AgInSn (F-43m)

AgInSn was built from LiInSn (F-43m) by replacing Li by Ag.

Method
Structure relaxed by PBEsol in the program VASP. Relaxed separately: the machine-learned potential PET-MAD-S 1.6 and r2SCAN (GPAW).

Computing times, on virtual CPUs of a shared server
Method | k-points | One run
PBEsol (VASP) | 9×9×9 | not given
r2SCAN (GPAW) | 9×9×9 | 2.6 min on 2 CPUs
PET-MAD-S 1.6 | n/a | under 1 s on 1 CPU
One run is the wall time to compute the 3-atom cell from scratch, at fixed geometry with those k-points, plus any analysis of its bands, orbitals and charges, which differs between methods.

A machine-learned potential finds that this structure, once disturbed, distorts and gains at least 46 meV per atom. The density of states is a broadened average over interpolated bands, and can be 20% or more from the value at the Fermi level itself. The Fermi velocity is from interpolated bands, which at times puts it 10 to 20% too low.

Properties
Formation energy (eV/atom): PBEsol gives 0.116, PET-MAD-S 1.6 gives 0.134, r2SCAN gives 0.112
Volume per atom (Å³): PBEsol gives 25.35, PET-MAD-S 1.6 gives 25.93, r2SCAN gives 26.05
Density of states at E_F (states/eV per atom): PBEsol gives 0.31, r2SCAN gives 0.28
Highest phonon at Γ (cm⁻¹): PBEsol gives 132, PET-MAD-S 1.6 gives 131
Mean Fermi velocity (10⁵ m/s): PBEsol gives 9.7, r2SCAN gives 10.1

It has no band gap in PBEsol.

Stability
At 0 K, PBEsol finds almost no stiffness against one strain, though PBEsol in the program Quantum ESPRESSO finds no imaginary vibration at the zone centre. In PBEsol it is unstable against its elements.

Structure
The crystal is cubic (F-43m). Its primitive cell in extended XYZ format, in Å:
3
Lattice="0 3.3628 3.3628 3.3628 0 3.3628 3.3628 3.3628 0" pbc="T T T"
Ag 3.363 3.363 3.363
In 0 0 0
Sn 1.681 1.681 1.681